Relaxed structures: TiV3

In TiV3, one Ti atom in 8 was replaced by Mg or Hf. All runs used one cell of 32 atoms, in which the atoms and the lattice relaxed.

TiV3 (Fm-3m), relaxed in r2SCAN+SOC:
{"group": "Fm-3m", "cell": {"a": 6.089}, "sites": [["Ti", "4a", 0, 0, 0], ["V", "4b", 0, 0, 0.5], ["V", "8c", 0.25, 0.25, 0.25]]}

TiV3 (Fm-3m), relaxed in HSE06:
{"group": "Fm-3m", "cell": {"a": 6.063}, "sites": [["Ti", "4a", 0, 0, 0], ["V", "4b", 0, 0, 0.5], ["V", "8c", 0.25, 0.25, 0.25]]}

TiV3 (Fm-3m), relaxed in HSE03:
{"group": "Fm-3m", "cell": {"a": 6.066}, "sites": [["Ti", "4a", 0, 0, 0], ["V", "4b", 0, 0, 0.5], ["V", "8c", 0.25, 0.25, 0.25]]}

Mg substituting for Ti in TiV3 (Fm-3m), 1 in 8, relaxed in r2SCAN:
{"group": "Fm-3m", "cell": {"a": 12.199}, "sites": [["Mg", "4a", 0, 0, 0], ["Ti", "4b", 0, 0, 0.5], ["Ti", "24d", 0, 0.25, 0.25], ["V", "8c", 0.25, 0.25, 0.25], ["V", "24e", 0, 0, 0.2513], ["V", "32f", 0.1257, 0.1257, 0.3743], ["V", "32f", 0.1287, 0.1287, 0.1287]]}

Mg substituting for Ti in TiV3 (Fm-3m), 1 in 8, relaxed in PBEsol:
{"group": "Fm-3m", "cell": {"a": 12.091}, "sites": [["Mg", "4a", 0, 0, 0], ["Ti", "4b", 0, 0, 0.5], ["Ti", "24d", 0, 0.25, 0.25], ["V", "8c", 0.25, 0.25, 0.25], ["V", "24e", 0, 0, 0.2506], ["V", "32f", 0.1253, 0.1253, 0.3747], ["V", "32f", 0.1291, 0.1291, 0.1291]]}

Mg substituting for Ti in TiV3 (Fm-3m), 1 in 8, relaxed in r2SCAN+SOC:
{"group": "Fm-3m", "cell": {"a": 12.198}, "sites": [["Mg", "4a", 0, 0, 0], ["Ti", "4b", 0, 0, 0.5], ["Ti", "24d", 0, 0.25, 0.25], ["V", "8c", 0.25, 0.25, 0.25], ["V", "24e", 0, 0, 0.2511], ["V", "32f", 0.1257, 0.1257, 0.3743], ["V", "32f", 0.1288, 0.1288, 0.1288]]}

Mg substituting for Ti in TiV3 (Fm-3m), 1 in 8, relaxed in HSE06:
{"group": "Fm-3m", "cell": {"a": 12.144}, "sites": [["Mg", "4a", 0, 0, 0], ["Ti", "4b", 0, 0, 0.5], ["Ti", "24d", 0, 0.25, 0.25], ["V", "8c", 0.25, 0.25, 0.25], ["V", "24e", 0, 0, 0.2523], ["V", "32f", 0.1266, 0.1266, 0.3734], ["V", "32f", 0.1292, 0.1292, 0.1292]]}

Mg substituting for Ti in TiV3 (Fm-3m), 1 in 8, relaxed in HSE03:
{"group": "Fm-3m", "cell": {"a": 12.15}, "sites": [["Mg", "4a", 0, 0, 0], ["Ti", "4b", 0, 0, 0.5], ["Ti", "24d", 0, 0.25, 0.25], ["V", "8c", 0.25, 0.25, 0.25], ["V", "24e", 0, 0, 0.2521], ["V", "32f", 0.1263, 0.1263, 0.3737], ["V", "32f", 0.129, 0.129, 0.129]]}

Hf substituting for Ti in TiV3 (Fm-3m), 1 in 8, relaxed in r2SCAN:
{"group": "Fm-3m", "cell": {"a": 12.219}, "sites": [["Hf", "4a", 0, 0, 0], ["Ti", "4b", 0, 0, 0.5], ["Ti", "24d", 0, 0.25, 0.25], ["V", "8c", 0.25, 0.25, 0.25], ["V", "24e", 0, 0, 0.2516], ["V", "32f", 0.1248, 0.1248, 0.3752], ["V", "32f", 0.1282, 0.1282, 0.1282]]}

Hf substituting for Ti in TiV3 (Fm-3m), 1 in 8, relaxed in PBEsol:
{"group": "Fm-3m", "cell": {"a": 12.107}, "sites": [["Hf", "4a", 0, 0, 0], ["Ti", "4b", 0, 0, 0.5], ["Ti", "24d", 0, 0.25, 0.25], ["V", "8c", 0.25, 0.25, 0.25], ["V", "24e", 0, 0, 0.2517], ["V", "32f", 0.1247, 0.1247, 0.3753], ["V", "32f", 0.1281, 0.1281, 0.1281]]}

Hf substituting for Ti in TiV3 (Fm-3m), 1 in 8, relaxed in r2SCAN+SOC:
{"group": "Fm-3m", "cell": {"a": 12.218}, "sites": [["Hf", "4a", 0, 0, 0], ["Ti", "4b", 0, 0, 0.5], ["Ti", "24d", 0, 0.25, 0.25], ["V", "8c", 0.25, 0.25, 0.25], ["V", "24e", 0, 0, 0.2512], ["V", "32f", 0.1248, 0.1248, 0.3752], ["V", "32f", 0.1282, 0.1282, 0.1282]]}

Hf substituting for Ti in TiV3 (Fm-3m), 1 in 8, relaxed in HSE06:
{"group": "Fm-3m", "cell": {"a": 12.171}, "sites": [["Hf", "4a", 0, 0, 0], ["Ti", "4b", 0, 0, 0.5], ["Ti", "24d", 0, 0.25, 0.25], ["V", "8c", 0.25, 0.25, 0.25], ["V", "24e", 0, 0, 0.2517], ["V", "32f", 0.1252, 0.1252, 0.3748], ["V", "32f", 0.129, 0.129, 0.129]]}

Hf substituting for Ti in TiV3 (Fm-3m), 1 in 8, relaxed in HSE03:
{"group": "Fm-3m", "cell": {"a": 12.176}, "sites": [["Hf", "4a", 0, 0, 0], ["Ti", "4b", 0, 0, 0.5], ["Ti", "24d", 0, 0.25, 0.25], ["V", "8c", 0.25, 0.25, 0.25], ["V", "24e", 0, 0, 0.2517], ["V", "32f", 0.125, 0.125, 0.375], ["V", "32f", 0.1288, 0.1288, 0.1288]]}
